Tetragonal TiTaCoSi2 from first principles

TiTaCoSi2 was derived from ZrNbCoSi2 (I-4m2; itself made from Co2ZrSi2 by substitution) by replacing Nb by Ta, then replacing Zr by Ti.

Method
Structure relaxed by PBEsol in the program VASP. Also run on that structure: MS0 (VASP). Relaxed separately: the machine-learned potential SevenNet-0 and r2SCAN (VASP).

Computing times, on virtual CPUs of a shared Intel Xeon server
Method | k-points | One run
PBEsol (VASP) | 11×11×11 | not given
r2SCAN (VASP) | 11×11×11 | not given
MS0 (VASP) | 11×11×11 | not given
SevenNet-0 | n/a | under 1 s on 1 CPU
PBEsol+DMFT (w2dynamics) | 14×14×14 | 12 min on 8 CPUs
One run is the wall time to compute the 5-atom cell from scratch, at fixed geometry with those k-points, plus any analysis of its bands, orbitals and charges, which differs between methods. DMFT's k-points and times are for primitive cells, which can have fewer atoms, and one run covers its bands and all the iterations of its loop.

MS0 is the first meta-GGA “made simple”. The density of states is a broadened average over interpolated bands, and can be 20% or more from the value at the Fermi level itself. Bulk TiTaCoSi2 was computed with parallel spins. At its relaxed geometry under PBEsol, the lower of two antiparallel starts ends about 20 meV per magnetic atom higher, and no other order was tried.

Properties
Property | PBEsol | SevenNet-0 | r2SCAN | MS0
Formation energy (eV/atom) | −0.278 | −0.393 | n/a | n/a
Spin moment per atom (μB) | 0.34 | n/a | 0.47 | 0.44
Volume per atom (Å³) | 14.89 | 14.96 | n/a | n/a
Density of states at E_F (states/eV per atom) | 0.88 | n/a | 0.62 | 0.60

It has no band gap in PBEsol, and the states at the Fermi level are mainly Ti d, Co d and Ta d. Dynamical mean-field theory (PBEsol+DMFT in w2dynamics; U = 7.3 eV and J = 0.88 eV on Co d; U = 3.7 eV and J = 0.57 eV on Ti d) describes the paramagnet at 600 K. Such results depend on U and J. The paramagnet is a metal whose quasiparticles are damped, so its mass enhancement is rough. It has a mass enhancement of 1.5 and no large unscreened d moment.

Stability
At 0 K, SevenNet-0 finds a vibration that is very soft or unstable.

Structure
data_TiTaCoSi2
_symmetry_space_group_name_H-M 'I-4m2'
_symmetry_Int_Tables_number 119
_cell_length_a 3.68
_cell_length_b 3.68
_cell_length_c 10.989
_cell_angle_alpha 90
_cell_angle_beta 90
_cell_angle_gamma 90
loop_
_atom_site_label
_atom_site_fract_x
_atom_site_fract_y
_atom_site_fract_z
Si1 0 0 0.3977
Co1 0.5 0 0.25
Ti1 0 0 0
Ta1 0 0.5 0.25